Relaxed structures: Ti3Al5

In Ti3Al5, one Al atom in 20 (site 1 of 4) was replaced by Sn or Pb. All runs used one cell of 32 atoms, in which the atoms and the lattice relaxed.

Ti3Al5 (Pmmm), relaxed in PBEsol (VASP):
{"group": "Pmmm", "cell": {"a": 3.886, "b": 3.999, "c": 8.052}, "sites": [["Al", "1a", 0, 0, 0], ["Al", "1c", 0, 0, 0.5], ["Al", "1h", 0.5, 0.5, 0.5], ["Al", "2s", 0.5, 0, 0.2417], ["Ti", "1f", 0.5, 0.5, 0], ["Ti", "2r", 0, 0.5, 0.2647]]}

Sn substituting for Al (site 1 of 4) in Ti3Al5 (Pmmm), 1 in 20, relaxed in PBEsol (VASP):
{"group": "Fmmm", "cell": {"a": 8.013, "b": 15.605, "c": 16.18}, "sites": [["Al", "4b", 0, 0, 0.5], ["Al", "8c", 0, 0.25, 0.25], ["Al", "8h", 0, 0.2494, 0], ["Al", "8i", 0, 0, 0.2498], ["Al", "16k", 0.25, 0.1252, 0.25], ["Al", "16m", 0, 0.125, 0.3791], ["Al", "16m", 0, 0.1278, 0.1237], ["Sn", "4a", 0, 0, 0], ["Ti", "16j", 0.25, 0.25, 0.1327], ["Ti", "16n", 0.2489, 0, 0.3662], ["Ti", "16o", 0.2465, 0.1273, 0.5]]}

Pb substituting for Al (site 1 of 4) in Ti3Al5 (Pmmm), 1 in 20, relaxed in PBEsol (VASP):
{"group": "Fmmm", "cell": {"a": 8.022, "b": 15.635, "c": 16.216}, "sites": [["Al", "4b", 0, 0, 0.5], ["Al", "8c", 0, 0.25, 0.25], ["Al", "8h", 0, 0.2489, 0], ["Al", "8i", 0, 0, 0.2494], ["Al", "16k", 0.25, 0.1253, 0.25], ["Al", "16m", 0, 0.1251, 0.3791], ["Al", "16m", 0, 0.1288, 0.1248], ["Pb", "4a", 0, 0, 0], ["Ti", "16j", 0.25, 0.25, 0.1329], ["Ti", "16n", 0.2476, 0, 0.3656], ["Ti", "16o", 0.2444, 0.1287, 0.5]]}
